Ca2LuAgTe4 (P2/m)

This crystal was built from Ca2ScAgTe4 (P2/m) by replacing Sc by Lu.

Method
r2SCAN: meta-GGA DFT (VASP), gave the structure
HSE06: hybrid DFT (VASP), at the r2SCAN geometry
PBEsol: plane-wave DFT (VASP), relaxed for itself

Computing times, on virtual CPUs of a shared Intel Xeon server
Method | k-points | One run
r2SCAN (VASP) | 5×9×5 | not given
PBEsol (VASP) | 5×9×5 | not given
MS2 (VASP) | 5×9×5 | not given
TASK (GPAW) | 5×9×5 | 18 min on 8 CPUs
r2SCAN0 (VASP) | 3×5×3 | not given
HSE06 (VASP) | 3×5×3 | not given
One run is the wall time to compute the 8-atom cell from scratch, at fixed geometry with those k-points, plus any analysis of its bands, orbitals and charges, which differs between methods.

A machine-learned potential finds that this structure, once disturbed, distorts and gains at least 6 meV per atom. Spin-orbit coupling is left out of the properties listed below, though the crystal holds Te.

Structure
The crystal is monoclinic (P2/m). Its primitive cell in fractional coordinates:
a, b, c = 7.615, 4.416, 7.673 Å; α, β, γ = 90°, 109.58°, 90°
Ca 0.5 0.5 0
Ca 0.5 0 0.5
Lu 0 0.5 0.5
Ag 0 0 0
Te 0.2388 0 0.7411
Te 0.7612 0 0.2589
Te 0.2344 0.5 0.2481
Te 0.7656 0.5 0.7519

Ca has 6 Te at 3.14 to 3.21 Å; Lu has 6 Te at 3.04 to 3.06 Å; Ag has 6 Te at 3.07 to 3.11 Å.

Properties
Property | r2SCAN | HSE06 | PBEsol
Band gap (eV) | 0.84 | 1.28 | 0.30
Formation energy (eV/atom) | −1.400 | n/a | −1.165
Volume per atom (Å³) | 30.39 | n/a | 29.05
Bulk modulus (GPa) | 47 | n/a | 49
Harmonic-mean electron mass (m_e) | 0.373 | n/a | n/a
Harmonic-mean hole mass (m_e) | 0.46 | n/a | n/a

In r2SCAN the gap is indirect; the valence edge is mainly Te p and Ag d; the conduction edge is mainly Lu d and Ca d. r2SCAN0 typically makes a semiconductor's gap 0.7 eV too wide. The hybrid r2SCAN0 in the program VASP disagrees on the band gap, giving 2.13 eV. TASK in the program VASP has no result, as it failed a test of convergence.

Stability
At 0 K, PBEsol in the program GPAW finds a vibration that is very soft or unstable.